Relaxed structures: W3Mo3Pt2

In W3Mo3Pt2, one W atom in 12 (next to 2 Mo, 4 Pt and 6 W) was replaced by Ti or Mn. All runs used one cell of 32 atoms, in which the atoms and the lattice relaxed.

W3Mo3Pt2 (P4mm), relaxed in r2SCAN:
{"group": "P4mm", "cell": {"a": 3.954, "c": 7.928}, "sites": [["Mo", "1b", 0.5, 0.5, 0.5012], ["Mo", "2c", 0, 0.5, 0.7495], ["Pt", "1a", 0, 0, 0.0013], ["Pt", "1a", 0, 0, 0.4983], ["W", "1b", 0.5, 0.5, 0.9989], ["W", "2c", 0, 0.5, 0.2506]]}

W3Mo3Pt2 (P4mm), relaxed in PBEsol:
{"group": "P4mm", "cell": {"a": 3.935, "c": 7.881}, "sites": [["Mo", "1a", 0, 0, 0.5018], ["Mo", "2c", 0, 0.5, 0.7493], ["Pt", "1b", 0.5, 0.5, 0.0007], ["Pt", "1b", 0.5, 0.5, 0.499], ["W", "1a", 0, 0, 0.9983], ["W", "2c", 0, 0.5, 0.2507]]}

W3Mo3Pt2 (P4mm), relaxed in r2SCAN+rVV10:
{"group": "P4mm", "cell": {"a": 3.943, "c": 7.907}, "sites": [["Mo", "1b", 0.5, 0.5, 0.5013], ["Mo", "2c", 0, 0.5, 0.7495], ["Pt", "1a", 0, 0, 0.0013], ["Pt", "1a", 0, 0, 0.4984], ["W", "1b", 0.5, 0.5, 0.9989], ["W", "2c", 0, 0.5, 0.2506]]}

W3Mo3Pt2 (P4mm), relaxed in HSE06:
{"group": "P4mm", "cell": {"a": 3.938, "c": 7.902}, "sites": [["Mo", "1b", 0.5, 0.5, 0.5024], ["Mo", "2c", 0, 0.5, 0.7491], ["Pt", "1a", 0, 0, 0.0012], ["Pt", "1a", 0, 0, 0.4985], ["W", "1b", 0.5, 0.5, 0.9977], ["W", "2c", 0, 0.5, 0.251]]}

Ti substituting for W (next to 2 Mo, 4 Pt and 6 W) in W3Mo3Pt2 (P4mm), 1 in 12, relaxed in r2SCAN:
32
Lattice="0 7.8666 0 -7.9792 0 0 3.9896 3.9333 7.9016" pbc="T T T"
Pt 0 0.019 0.003
W -5.978 1.967 0.02
W -2.001 1.967 0.02
Pt 0 3.914 0.003
W -6.02 5.9 0.027
W -1.959 5.9 0.027
Mo -3.99 5.9 1.946
Mo -3.99 1.967 1.988
Mo 0 1.967 2.012
Mo -5.985 3.937 1.978
Mo -1.995 3.937 1.978
Mo 0 5.9 1.97
Mo -5.985 7.863 1.978
Mo -1.995 7.863 1.978
Mo -5.943 1.967 3.913
Mo -2.036 1.967 3.913
Mo -5.99 5.9 3.937
Mo -1.989 5.9 3.937
Pt 0 3.917 3.98
Pt -3.99 3.954 3.951
Pt -3.99 7.846 3.951
Pt 0 7.882 3.98
W -2.025 3.97 5.925
W 2.025 3.97 5.925
W -3.99 5.9 5.924
W 0 5.9 5.926
W -2.025 7.829 5.925
W 2.025 7.829 5.925
W -3.99 9.833 5.92
Ti 0 9.833 5.911
Pt 0 7.885 7.875
Pt 0 11.781 7.875

Ti substituting for W (next to 2 Mo, 4 Pt and 6 W) in W3Mo3Pt2 (P4mm), 1 in 12, relaxed in PBEsol:
32
Lattice="0 7.835 0 -7.9252 0 0 3.9626 3.9175 7.8652" pbc="T T T"
Pt 0 0.016 0.003
W -5.939 1.959 0.022
W -1.986 1.959 0.022
Pt 0 3.902 0.003
W -5.973 5.876 0.03
W -1.952 5.876 0.03
Mo -3.963 5.876 1.942
Mo -3.963 1.959 1.982
Mo 0 1.959 2.001
Mo -5.945 3.92 1.971
Mo -1.98 3.92 1.971
Mo 0 5.876 1.962
Mo -5.945 7.832 1.971
Mo -1.98 7.832 1.971
Mo -5.91 1.959 3.893
Mo -2.016 1.959 3.893
Pt -3.963 3.934 3.932
Mo -5.947 5.876 3.914
Mo -1.978 5.876 3.914
Pt -3.963 7.818 3.932
Pt 0 3.905 3.955
Pt 0 7.848 3.955
W -2.006 3.949 5.895
W 2.006 3.949 5.895
W -3.963 5.876 5.895
W 0 5.876 5.896
W -2.006 7.803 5.895
W 2.006 7.803 5.895
W -3.963 9.794 5.892
Ti 0 9.794 5.885
Pt 0 7.849 7.846
Pt 0 11.738 7.846

Ti substituting for W (next to 2 Mo, 4 Pt and 6 W) in W3Mo3Pt2 (P4mm), 1 in 12, relaxed in r2SCAN+rVV10:
32
Lattice="0 7.8459 0 -7.9544 0 0 3.9772 3.923 7.8846" pbc="T T T"
Pt 0 0.019 0.002
W -5.959 1.961 0.016
W -1.995 1.961 0.016
Pt 0 3.904 0.002
W -6 5.884 0.03
W -1.955 5.884 0.03
Mo -3.977 5.884 1.944
Mo -3.977 1.961 1.984
Mo 0 1.961 2.005
Mo -5.967 3.921 1.975
Mo -1.988 3.921 1.975
Mo 0 5.884 1.967
Mo -5.967 7.848 1.975
Mo -1.988 7.848 1.975
Mo -5.927 1.961 3.909
Mo -2.028 1.961 3.909
Pt -3.977 3.942 3.942
Mo -5.97 5.884 3.925
Mo -1.984 5.884 3.925
Pt -3.977 7.827 3.942
Pt 0 3.907 3.971
Pt 0 7.862 3.971
W -2.018 3.957 5.911
W 2.018 3.957 5.911
W -3.977 5.884 5.909
W 0 5.884 5.91
W -2.018 7.812 5.911
W 2.018 7.812 5.911
W -3.977 9.807 5.91
Ti 0 9.807 5.902
Pt 0 7.863 7.859
Pt 0 11.752 7.859

Ti substituting for W (next to 2 Mo, 4 Pt and 6 W) in W3Mo3Pt2 (P4mm), 1 in 12, relaxed in HSE06:
32
Lattice="0 7.8384 0 -7.9475 0 0 3.9738 3.9192 7.8766" pbc="T T T"
Pt 0 0.022 0.006
W -5.951 1.96 0.023
W -1.997 1.96 0.023
Pt 0 3.898 0.006
W -6.001 5.879 0.047
W -1.946 5.879 0.047
Mo -3.974 5.879 1.943
Mo -3.974 1.96 1.985
Mo 0 1.96 2.009
Mo -5.962 3.917 1.976
Mo -1.985 3.917 1.976
Mo 0 5.879 1.97
Mo -5.962 7.841 1.976
Mo -1.985 7.841 1.976
Mo -5.912 1.96 3.888
Mo -2.036 1.96 3.888
Pt -3.974 3.943 3.933
Mo -5.969 5.879 3.913
Mo -1.979 5.879 3.913
Pt -3.974 7.815 3.933
Pt 0 3.898 3.97
Pt 0 7.86 3.97
W -2.023 3.956 5.902
W 2.023 3.956 5.902
W -3.974 5.879 5.9
W 0 5.879 5.901
W -2.023 7.801 5.902
W 2.023 7.801 5.902
W -3.974 9.798 5.902
Ti 0 9.798 5.891
Pt 0 7.859 7.849
Pt 0 11.737 7.849

Mn substituting for W (next to 2 Mo, 4 Pt and 6 W) in W3Mo3Pt2 (P4mm), 1 in 12, spin-polarized, relaxed in r2SCAN:
32
Lattice="0 7.8419 0 -7.9755 0 0 3.9877 3.921 7.8889" pbc="T T T"
W -5.987 5.881 0.026
W -1.988 5.881 0.026
Mo -3.988 1.96 1.926
Mo 0 1.96 1.967
Mo -5.983 3.919 1.975
Mo -1.992 3.919 1.975
Mo -3.988 5.881 1.988
Mo 0 5.881 2.022
Mo -5.983 7.844 1.975
Mo -1.992 7.844 1.975
Mo -5.972 1.96 3.918
Mo -2.003 1.96 3.918
Pt -3.988 3.916 3.954
Pt 0 3.886 3.986
Mo -1.996 5.881 3.956
Mo 1.996 5.881 3.956
Pt -3.988 7.847 3.954
Pt 0 7.877 3.986
W -1.999 3.908 5.913
W 1.999 3.908 5.913
W -3.988 5.881 5.91
W 0 5.881 5.915
W -1.999 7.855 5.913
W 1.999 7.855 5.913
W -3.988 9.802 5.912
Mn 0 9.802 5.914
W -1.997 5.881 7.874
W 1.997 5.881 7.874
Pt -3.988 7.847 7.882
Pt 0 7.88 7.853
Pt 0 11.725 7.853
Pt -3.988 11.758 7.882

Mn substituting for W (next to 2 Mo, 4 Pt and 6 W) in W3Mo3Pt2 (P4mm), 1 in 12, spin-polarized, relaxed in PBEsol:
32
Lattice="0 7.8287 0 -7.8664 0 0 3.9332 3.9144 7.8567" pbc="T T T"
Mo -3.933 1.957 1.921
Mo 0 1.957 1.939
Mo -5.901 3.918 1.969
Mo -1.966 3.918 1.969
Mo -3.933 5.872 2.001
Mo 0 5.872 2.014
Mo -5.901 7.826 1.969
Mo -1.966 7.826 1.969
Mo -1.938 1.957 3.927
Mo 1.938 1.957 3.927
Pt -3.933 3.897 3.945
Mo -1.969 5.872 3.945
Mo 1.969 5.872 3.945
Pt -3.933 7.846 3.945
Pt 0 3.877 3.963
Pt 0 7.866 3.963
W -1.936 3.86 5.885
W 1.936 3.86 5.885
W -3.933 5.872 5.887
W 0 5.872 5.89
W -1.936 7.883 5.885
W 1.936 7.883 5.885
W -3.933 9.786 5.885
Mn 0 9.786 5.896
W -1.971 5.872 7.841
W 1.971 5.872 7.841
Pt -3.933 7.847 7.842
Pt 0 7.866 7.827
Pt -3.933 11.725 7.842
Pt 0 11.706 7.827
W -1.936 9.786 7.854
W 1.936 9.786 7.854

Mn substituting for W (next to 2 Mo, 4 Pt and 6 W) in W3Mo3Pt2 (P4mm), 1 in 12, spin-polarized, relaxed in r2SCAN+rVV10:
32
Lattice="0 7.8229 0 -7.9496 0 0 3.9748 3.9114 7.8693" pbc="T T T"
W -5.966 5.867 0.02
W -1.983 5.867 0.02
Mo -3.975 1.956 1.923
Mo 0 1.956 1.96
Mo -5.964 3.917 1.97
Mo -1.986 3.917 1.97
Mo -3.975 5.867 1.984
Mo 0 5.867 2.017
Mo -5.964 7.817 1.97
Mo -1.986 7.817 1.97
Mo -5.954 1.956 3.905
Mo -1.995 1.956 3.905
Pt -3.975 3.908 3.945
Pt -3.975 7.826 3.945
Pt 0 3.875 3.975
Mo -1.988 5.867 3.951
Mo 1.988 5.867 3.951
Pt 0 7.859 3.975
W -1.989 3.895 5.897
W 1.989 3.895 5.897
W -3.975 5.867 5.9
W 0 5.867 5.904
W -1.989 7.84 5.897
W 1.989 7.84 5.897
W -3.975 9.779 5.893
Mn 0 9.779 5.898
Pt 0 7.863 7.833
Pt 0 11.695 7.833
W -1.989 5.867 7.86
W 1.989 5.867 7.86
Pt -3.975 7.829 7.86
Pt -3.975 11.728 7.86

Mn substituting for W (next to 2 Mo, 4 Pt and 6 W) in W3Mo3Pt2 (P4mm), 1 in 12, spin-polarized, relaxed in HSE06:
32
Lattice="0 7.8162 0 -7.9791 0 0 3.9896 3.9081 7.8525" pbc="T T T"
W -5.991 1.954 0.005
W -1.989 1.954 0.005
Pt 0 3.909 0.001
Pt 0 7.815 0.001
W -6.005 5.862 0.051
W -1.975 5.862 0.051
Mo -3.99 1.954 1.92
Mo 0 1.954 1.982
Mo -5.987 3.905 1.968
Mo -1.993 3.905 1.968
Mo -3.99 5.862 1.963
Mo 0 5.862 2.02
Mo -5.987 7.819 1.968
Mo -1.993 7.819 1.968
Mo -5.959 1.954 3.876
Mo -2.021 1.954 3.876
Pt -3.99 3.908 3.927
Mo -5.977 5.862 3.918
Mo -2.002 5.862 3.918
Pt -3.99 7.817 3.927
Pt 0 3.884 3.964
Pt 0 7.84 3.964
W -2.018 3.927 5.883
W 2.018 3.927 5.883
W -3.99 5.862 5.88
W 0 5.862 5.885
W -2.018 7.798 5.883
W 2.018 7.798 5.883
W -3.99 9.77 5.881
Mn 0 9.77 5.879
Pt 0 7.845 7.818
Pt 0 11.696 7.818
